Relaxed structures: Ti2Rh

A uniaxial stress strained Ti2Rh along [001]. Positive strain is tensile. The atoms and the rest of the lattice relaxed, so that the only stress is the imposed one.

Ti2Rh (I4/mmm), relaxed in revTPSS (VASP):
{"group": "I4/mmm", "cell": {"a": 3.035, "c": 9.719}, "sites": [["Rh", "2a", 0, 0, 0], ["Ti", "4e", 0, 0, 0.338]]}

Ti2Rh (I4/mmm), relaxed in mBEEF (VASP):
{"group": "I4/mmm", "cell": {"a": 3.033, "c": 9.836}, "sites": [["Rh", "2a", 0, 0, 0], ["Ti", "4e", 0, 0, 0.3387]]}

Ti2Rh (I4/mmm), relaxed in rev-vdW-DF2 (CP2K):
{"group": "I4/mmm", "cell": {"a": 3.055, "c": 9.755}, "sites": [["Rh", "2a", 0, 0, 0], ["Ti", "4e", 0, 0, 0.3378]]}

Ti2Rh (I4/mmm), -1% uniaxial strain along [001], relaxed in r2SCAN (our DFT code):
{"group": "I4/mmm", "cell": {"a": 3.058, "c": 9.709}, "sites": [["Rh", "2a", 0, 0, 0], ["Ti", "4e", 0, 0, 0.3383]]}

Ti2Rh (I4/mmm), -1% uniaxial strain along [001], relaxed in PBEsol (our DFT code):
{"group": "I4/mmm", "cell": {"a": 3.042, "c": 9.587}, "sites": [["Rh", "2a", 0, 0, 0], ["Ti", "4e", 0, 0, 0.3378]]}

Ti2Rh (I4/mmm), -1% uniaxial strain along [001], relaxed in revTPSS (VASP):
{"group": "I4/mmm", "cell": {"a": 3.044, "c": 9.622}, "sites": [["Rh", "2a", 0, 0, 0], ["Ti", "4e", 0, 0, 0.3378]]}

Ti2Rh (I4/mmm), -1% uniaxial strain along [001], relaxed in mBEEF (VASP):
{"group": "I4/mmm", "cell": {"a": 3.041, "c": 9.735}, "sites": [["Rh", "2a", 0, 0, 0], ["Ti", "4e", 0, 0, 0.3385]]}

Ti2Rh (I4/mmm), -1% uniaxial strain along [001], relaxed in HSE06 (our DFT code):
{"group": "I4/mmm", "cell": {"a": 3.034, "c": 9.771}, "sites": [["Rh", "2a", 0, 0, 0], ["Ti", "4e", 0, 0, 0.3381]]}

Ti2Rh (I4/mmm), -2% uniaxial strain along [001], relaxed in r2SCAN (our DFT code):
{"group": "I4/mmm", "cell": {"a": 3.067, "c": 9.61}, "sites": [["Rh", "2a", 0, 0, 0], ["Ti", "4e", 0, 0, 0.3381]]}

Ti2Rh (I4/mmm), -2% uniaxial strain along [001], relaxed in PBEsol (our DFT code):
{"group": "I4/mmm", "cell": {"a": 3.052, "c": 9.49}, "sites": [["Rh", "2a", 0, 0, 0], ["Ti", "4e", 0, 0, 0.3377]]}

Ti2Rh (I4/mmm), -2% uniaxial strain along [001], relaxed in revTPSS (VASP):
{"group": "I4/mmm", "cell": {"a": 3.053, "c": 9.524}, "sites": [["Rh", "2a", 0, 0, 0], ["Ti", "4e", 0, 0, 0.3377]]}

Ti2Rh (I4/mmm), -2% uniaxial strain along [001], relaxed in mBEEF (VASP):
{"group": "I4/mmm", "cell": {"a": 3.05, "c": 9.637}, "sites": [["Rh", "2a", 0, 0, 0], ["Ti", "4e", 0, 0, 0.3382]]}

Ti2Rh (I4/mmm), -2% uniaxial strain along [001], relaxed in HSE06 (our DFT code):
{"group": "I4/mmm", "cell": {"a": 3.043, "c": 9.672}, "sites": [["Rh", "2a", 0, 0, 0], ["Ti", "4e", 0, 0, 0.338]]}

Ti2Rh (I4/mmm), -3% uniaxial strain along [001], relaxed in AM05 (VASP):
{"group": "I4/mmm", "cell": {"a": 3.059, "c": 9.381}, "sites": [["Rh", "2a", 0, 0, 0], ["Ti", "4e", 0, 0, 0.3376]]}

Ti2Rh (I4/mmm), -3% uniaxial strain along [001], relaxed in revTPSS (VASP):
{"group": "I4/mmm", "cell": {"a": 3.062, "c": 9.427}, "sites": [["Rh", "2a", 0, 0, 0], ["Ti", "4e", 0, 0, 0.3376]]}

Ti2Rh (I4/mmm), -3% uniaxial strain along [001], relaxed in mBEEF (VASP):
{"group": "I4/mmm", "cell": {"a": 3.059, "c": 9.539}, "sites": [["Rh", "2a", 0, 0, 0], ["Ti", "4e", 0, 0, 0.3379]]}

Ti2Rh (I4/mmm), -3% uniaxial strain along [001], relaxed in rev-vdW-DF2 (CP2K):
{"group": "I4/mmm", "cell": {"a": 3.083, "c": 9.462}, "sites": [["Rh", "2a", 0, 0, 0], ["Ti", "4e", 0, 0, 0.3374]]}

Ti2Rh (I4/mmm), -3% uniaxial strain along [001], other dimensions held, relaxed in r2SCAN (our DFT code):
{"group": "I4/mmm", "cell": {"a": 3.05, "c": 9.512}, "sites": [["Rh", "2a", 0, 0, 0], ["Ti", "4e", 0, 0, 0.3378]]}

Ti2Rh (I4/mmm), -3% uniaxial strain along [001], other dimensions held, relaxed in PBEsol (our DFT code):
{"group": "I4/mmm", "cell": {"a": 3.033, "c": 9.393}, "sites": [["Rh", "2a", 0, 0, 0], ["Ti", "4e", 0, 0, 0.3373]]}

Ti2Rh (I4/mmm), -3% uniaxial strain along [001], other dimensions held, relaxed in revTPSS (VASP):
{"group": "I4/mmm", "cell": {"a": 3.034, "c": 9.427}, "sites": [["Rh", "2a", 0, 0, 0], ["Ti", "4e", 0, 0, 0.3373]]}

Ti2Rh (I4/mmm), -3% uniaxial strain along [001], other dimensions held, relaxed in mBEEF (VASP):
{"group": "I4/mmm", "cell": {"a": 3.033, "c": 9.539}, "sites": [["Rh", "2a", 0, 0, 0], ["Ti", "4e", 0, 0, 0.3378]]}

Ti2Rh (I4/mmm), -3% uniaxial strain along [001], other dimensions held, relaxed in HSE06 (our DFT code):
{"group": "I4/mmm", "cell": {"a": 3.026, "c": 9.573}, "sites": [["Rh", "2a", 0, 0, 0], ["Ti", "4e", 0, 0, 0.3377]]}
